Relaxed structures: Li5SbO5

In Li5SbO5, every Sb atom was replaced by Nb or Ta. Each began in the structure of Li5SbO5, and the atoms and the lattice relaxed within its symmetry.

Li5SbO5 (C2/m), relaxed in vdW-DF-cx (SIESTA):
{"group": "C2/m", "cell": {"a": 9.803, "b": 4.13, "c": 5.914, "beta": 109.09}, "sites": [["Li", "2c", 0, 0, 0.5], ["Li", "4i", 0.1856, 0.5, 0.8577], ["Li", "4i", 0.2047, 0.5, 0.3382], ["O", "2b", 0, 0.5, 0], ["O", "4i", 0.1458, 0, 0.8259], ["O", "4i", 0.1589, 0, 0.3201], ["Sb", "2a", 0, 0, 0]]}

Li5NbO5 (C2/m), relaxed in PBE (VASP):
{"group": "C2/m", "cell": {"a": 9.77, "b": 4.033, "c": 5.832, "beta": 108.77}, "sites": [["Li", "2c", 0, 0, 0.5], ["Li", "4i", 0.1913, 0.5, 0.8627], ["Li", "4i", 0.213, 0.5, 0.3444], ["Nb", "2a", 0, 0, 0], ["O", "2b", 0, 0.5, 0], ["O", "4i", 0.1453, 0, 0.8258], ["O", "4i", 0.1573, 0, 0.3172]]}

Li5TaO5 (C2/m), relaxed in PBE (VASP):
{"group": "C2/m", "cell": {"a": 9.82, "b": 4.024, "c": 5.847, "beta": 108.66}, "sites": [["Li", "2c", 0, 0, 0.5], ["Li", "4i", 0.1925, 0.5, 0.8618], ["Li", "4i", 0.215, 0.5, 0.3466], ["O", "2b", 0, 0.5, 0], ["O", "4i", 0.1452, 0, 0.8257], ["O", "4i", 0.1568, 0, 0.3173], ["Ta", "2a", 0, 0, 0]]}
